Relaxed structures: B4PAs2Sb

Biaxial strain was applied to B4PAs2Sb in the (11-20) plane. Positive strain is tensile. Indices refer to the conventional cell of the ordered crystal (R3m). The atoms and the rest of the lattice relaxed, so that the only stress is the imposed one.

B4PAs2Sb (R3m), relaxed in HSE06:
{"group": "R3m", "cell": {"a": 3.415, "c": 33.544}, "sites": [["As", "3a", 0, 0, 0.0027], ["As", "3a", 0, 0, 0.7514], ["B", "3a", 0, 0, 0.0644], ["B", "3a", 0, 0, 0.3159], ["B", "3a", 0, 0, 0.5557], ["B", "3a", 0, 0, 0.8133], ["P", "3a", 0, 0, 0.4983], ["Sb", "3a", 0, 0, 0.2483]]}

B4PAs2Sb (R3m), relaxed in r2SCANh:
{"group": "R3m", "cell": {"a": 3.418, "c": 33.576}, "sites": [["As", "3a", 0, 0, 0.0028], ["As", "3a", 0, 0, 0.7514], ["B", "3a", 0, 0, 0.0644], ["B", "3a", 0, 0, 0.3159], ["B", "3a", 0, 0, 0.5557], ["B", "3a", 0, 0, 0.8132], ["P", "3a", 0, 0, 0.4983], ["Sb", "3a", 0, 0, 0.2483]]}

B4PAs2Sb (R3m), -0.5% biaxial strain in the (11-20) plane, relaxed in HSE06:
{"group": "Cm", "cell": {"a": 5.885, "b": 3.42, "c": 11.297, "beta": 100.0}, "sites": [["As", "2a", 0.0026, 0, 0.0081], ["As", "2a", 0.2511, 0.5, 0.254], ["B", "2a", 0.0561, 0.5, 0.6673], ["B", "2a", 0.0646, 0, 0.1933], ["B", "2a", 0.3133, 0.5, 0.4399], ["B", "2a", 0.3161, 0, 0.9477], ["P", "2a", 0.4982, 0, 0.4947], ["Sb", "2a", 0.2479, 0, 0.745]]}

B4PAs2Sb (R3m), -0.5% biaxial strain in the (11-20) plane, relaxed in PBEsol:
{"group": "Cm", "cell": {"a": 5.879, "b": 3.417, "c": 11.289, "beta": 100.0}, "sites": [["As", "2a", 0.0026, 0, 0.0083], ["As", "2a", 0.2511, 0.5, 0.254], ["B", "2a", 0.0559, 0.5, 0.6667], ["B", "2a", 0.0647, 0, 0.1935], ["B", "2a", 0.3134, 0.5, 0.44], ["B", "2a", 0.3163, 0, 0.9479], ["P", "2a", 0.498, 0, 0.4943], ["Sb", "2a", 0.248, 0, 0.7452]]}

B4PAs2Sb (R3m), -0.5% biaxial strain in the (11-20) plane, relaxed in r2SCAN:
{"group": "Cm", "cell": {"a": 5.904, "b": 3.431, "c": 11.331, "beta": 100.0}, "sites": [["As", "2a", 0.0027, 0, 0.0083], ["As", "2a", 0.2511, 0.5, 0.254], ["B", "2a", 0.056, 0.5, 0.667], ["B", "2a", 0.0646, 0, 0.1934], ["B", "2a", 0.3133, 0.5, 0.4398], ["B", "2a", 0.3162, 0, 0.9479], ["P", "2a", 0.4982, 0, 0.4947], ["Sb", "2a", 0.2479, 0, 0.7449]]}

B4PAs2Sb (R3m), -0.5% biaxial strain in the (11-20) plane, relaxed in r2SCANh:
{"group": "Cm", "cell": {"a": 5.891, "b": 3.423, "c": 11.308, "beta": 100.0}, "sites": [["As", "2a", 0.0026, 0, 0.0082], ["As", "2a", 0.2511, 0.5, 0.254], ["B", "2a", 0.0561, 0.5, 0.6672], ["B", "2a", 0.0646, 0, 0.1933], ["B", "2a", 0.3133, 0.5, 0.4398], ["B", "2a", 0.3162, 0, 0.9478], ["P", "2a", 0.4982, 0, 0.4947], ["Sb", "2a", 0.2479, 0, 0.7449]]}

B4PAs2Sb (R3m), +0.5% biaxial strain in the (11-20) plane, relaxed in HSE06:
{"group": "Cm", "cell": {"a": 5.944, "b": 3.41, "c": 11.411, "beta": 100.0}, "sites": [["As", "2a", 0.2484, 0, 0.7458], ["As", "2a", 0.4971, 0.5, 0.9918], ["B", "2a", 0.1844, 0.5, 0.0525], ["B", "2a", 0.1867, 0, 0.5601], ["B", "2a", 0.4357, 0.5, 0.8068], ["B", "2a", 0.4446, 0, 0.3329], ["P", "2a", 0.0017, 0.5, 0.505], ["Sb", "2a", 0.2513, 0.5, 0.2551]]}

B4PAs2Sb (R3m), +0.5% biaxial strain in the (11-20) plane, relaxed in PBEsol:
{"group": "Cm", "cell": {"a": 5.938, "b": 3.406, "c": 11.402, "beta": 100.0}, "sites": [["As", "2a", 0.2484, 0, 0.7457], ["As", "2a", 0.4971, 0.5, 0.9916], ["B", "2a", 0.1843, 0.5, 0.0522], ["B", "2a", 0.1867, 0, 0.5601], ["B", "2a", 0.4357, 0.5, 0.8067], ["B", "2a", 0.4448, 0, 0.3335], ["P", "2a", 0.0018, 0.5, 0.5054], ["Sb", "2a", 0.2512, 0.5, 0.2548]]}

B4PAs2Sb (R3m), +0.5% biaxial strain in the (11-20) plane, relaxed in r2SCAN:
{"group": "Cm", "cell": {"a": 5.964, "b": 3.421, "c": 11.445, "beta": 100.0}, "sites": [["As", "2a", 0.2484, 0, 0.7458], ["As", "2a", 0.4971, 0.5, 0.9916], ["B", "2a", 0.1843, 0.5, 0.0523], ["B", "2a", 0.1867, 0, 0.5603], ["B", "2a", 0.4357, 0.5, 0.8067], ["B", "2a", 0.4447, 0, 0.3332], ["P", "2a", 0.0017, 0.5, 0.505], ["Sb", "2a", 0.2514, 0.5, 0.2552]]}

B4PAs2Sb (R3m), +0.5% biaxial strain in the (11-20) plane, relaxed in r2SCANh:
{"group": "Cm", "cell": {"a": 5.951, "b": 3.414, "c": 11.422, "beta": 100.0}, "sites": [["As", "2a", 0.2484, 0, 0.7458], ["As", "2a", 0.4971, 0.5, 0.9916], ["B", "2a", 0.1843, 0.5, 0.0523], ["B", "2a", 0.1868, 0, 0.5603], ["B", "2a", 0.4357, 0.5, 0.8068], ["B", "2a", 0.4447, 0, 0.333], ["P", "2a", 0.0017, 0.5, 0.505], ["Sb", "2a", 0.2514, 0.5, 0.2552]]}

B4PAs2Sb (R3m), +1% biaxial strain in the (11-20) plane, relaxed in HSE06:
{"group": "Cm", "cell": {"a": 5.974, "b": 3.405, "c": 11.467, "beta": 100.0}, "sites": [["As", "2a", 0.2482, 0, 0.7457], ["As", "2a", 0.497, 0.5, 0.9917], ["B", "2a", 0.1846, 0.5, 0.0525], ["B", "2a", 0.1867, 0, 0.5602], ["B", "2a", 0.4359, 0.5, 0.8069], ["B", "2a", 0.445, 0, 0.333], ["P", "2a", 0.0016, 0.5, 0.5049], ["Sb", "2a", 0.251, 0.5, 0.2552]]}

B4PAs2Sb (R3m), +1% biaxial strain in the (11-20) plane, relaxed in PBEsol:
{"group": "Cm", "cell": {"a": 5.968, "b": 3.401, "c": 11.459, "beta": 100.0}, "sites": [["As", "2a", 0.2481, 0, 0.7456], ["As", "2a", 0.4969, 0.5, 0.9915], ["B", "2a", 0.1845, 0.5, 0.0523], ["B", "2a", 0.1867, 0, 0.5601], ["B", "2a", 0.4359, 0.5, 0.8068], ["B", "2a", 0.4452, 0, 0.3336], ["P", "2a", 0.0017, 0.5, 0.5052], ["Sb", "2a", 0.2509, 0.5, 0.2549]]}

B4PAs2Sb (R3m), +1% biaxial strain in the (11-20) plane, relaxed in r2SCAN:
{"group": "Cm", "cell": {"a": 5.993, "b": 3.417, "c": 11.502, "beta": 100.0}, "sites": [["As", "2a", 0.003, 0, 0.0085], ["As", "2a", 0.2518, 0.5, 0.2543], ["B", "2a", 0.0549, 0.5, 0.6668], ["B", "2a", 0.0642, 0, 0.1932], ["B", "2a", 0.3133, 0.5, 0.4397], ["B", "2a", 0.3156, 0, 0.9477], ["P", "2a", 0.4983, 0, 0.4952], ["Sb", "2a", 0.2489, 0, 0.7447]]}

B4PAs2Sb (R3m), +1% biaxial strain in the (11-20) plane, relaxed in r2SCANh:
{"group": "Cm", "cell": {"a": 5.98, "b": 3.409, "c": 11.478, "beta": 100.0}, "sites": [["As", "2a", 0.2482, 0, 0.7457], ["As", "2a", 0.497, 0.5, 0.9916], ["B", "2a", 0.1845, 0.5, 0.0524], ["B", "2a", 0.1868, 0, 0.5603], ["B", "2a", 0.4358, 0.5, 0.8068], ["B", "2a", 0.445, 0, 0.3331], ["P", "2a", 0.0016, 0.5, 0.5048], ["Sb", "2a", 0.2511, 0.5, 0.2553]]}

B4PAs2Sb (R3m), +1% biaxial strain in the (11-20) plane, other dimensions held, relaxed in HSE06:
{"group": "Cm", "cell": {"a": 5.974, "b": 3.415, "c": 11.467, "beta": 100.0}, "sites": [["As", "2a", 0.2483, 0, 0.7457], ["As", "2a", 0.4971, 0.5, 0.9917], ["B", "2a", 0.1845, 0.5, 0.0525], ["B", "2a", 0.1867, 0, 0.5602], ["B", "2a", 0.4358, 0.5, 0.8068], ["B", "2a", 0.4448, 0, 0.3329], ["P", "2a", 0.0016, 0.5, 0.5049], ["Sb", "2a", 0.2512, 0.5, 0.2552]]}

B4PAs2Sb (R3m), +1% biaxial strain in the (11-20) plane, other dimensions held, relaxed in PBEsol:
{"group": "Cm", "cell": {"a": 5.968, "b": 3.411, "c": 11.459, "beta": 100.0}, "sites": [["As", "2a", 0.003, 0, 0.0085], ["As", "2a", 0.2517, 0.5, 0.2543], ["B", "2a", 0.055, 0.5, 0.6665], ["B", "2a", 0.0642, 0, 0.1933], ["B", "2a", 0.3133, 0.5, 0.4399], ["B", "2a", 0.3156, 0, 0.9477], ["P", "2a", 0.4983, 0, 0.4948], ["Sb", "2a", 0.2489, 0, 0.745]]}

B4PAs2Sb (R3m), +1% biaxial strain in the (11-20) plane, other dimensions held, relaxed in r2SCAN:
{"group": "Cm", "cell": {"a": 5.993, "b": 3.426, "c": 11.502, "beta": 100.0}, "sites": [["As", "2a", 0.2483, 0, 0.7457], ["As", "2a", 0.497, 0.5, 0.9916], ["B", "2a", 0.1843, 0.5, 0.0523], ["B", "2a", 0.1867, 0, 0.5603], ["B", "2a", 0.4357, 0.5, 0.8068], ["B", "2a", 0.445, 0, 0.3332], ["P", "2a", 0.0017, 0.5, 0.5048], ["Sb", "2a", 0.2513, 0.5, 0.2554]]}

B4PAs2Sb (R3m), +1% biaxial strain in the (11-20) plane, other dimensions held, relaxed in r2SCANh:
{"group": "Cm", "cell": {"a": 5.98, "b": 3.418, "c": 11.478, "beta": 100.0}, "sites": [["As", "2a", 0.2483, 0, 0.7458], ["As", "2a", 0.497, 0.5, 0.9916], ["B", "2a", 0.1844, 0.5, 0.0524], ["B", "2a", 0.1868, 0, 0.5603], ["B", "2a", 0.4358, 0.5, 0.8068], ["B", "2a", 0.4449, 0, 0.333], ["P", "2a", 0.0016, 0.5, 0.5048], ["Sb", "2a", 0.2513, 0.5, 0.2553]]}
